Computed properties of NaCd13 (Fm-3c)

NaCd13 was derived from KCd13 (Fm-3c) by replacing K by Na.

VASP relaxed the cell in PBEsol, with PBE PAW potentials (Na_pv, Cd), a 450 eV cutoff, Gaussian smearing of 0.1 eV. A copy was also relaxed with the machine-learned potential PET-OMat-S.

Computing times, on virtual CPUs of a shared server
Method | k-points | One run
PBEsol (VASP) | 4×4×4 | 2.5 min on 6 CPUs
PET-OMat-S | n/a | under 1 s on 1 CPU
One run is the wall time to compute the 28-atom cell from scratch, at fixed geometry with those k-points, plus any analysis of its bands, orbitals and charges, which differs between methods.

The density of states is a broadened average over interpolated bands, and can be 20% or more from the value at the Fermi level itself.

Property | PBEsol | PET-OMat-S
Formation energy (eV/atom) | −0.021 | −0.016
Volume per atom (Å³) | 22.83 | 24.76
Bulk modulus (GPa) | n/a | 37
Density of states within 0.4 eV of E_F (states/eV per atom) | 0.23 | n/a

It has no band gap in PBEsol, and the states at the Fermi level are mainly Cd p and Cd s. With 5×5×5 k-points in place of 4×4×4, PBEsol gives a density of states within 0.4 eV of E_F of 0.21 states/eV per atom.

At 0 K, PET-OMat-S finds it unstable, with imaginary vibration at the zone centre (down to 55i cm⁻¹).

{"space_group": "Fm-3c (No. 226)", "abc_angstrom": [13.674, 13.674, 13.674], "angles": [90, 90, 90], "sites": [["Na", "8a", 0.25, 0.25, 0.25], ["Cd", "96i", 0, 0.1808, 0.1208], ["Cd", "8b", 0, 0, 0]]}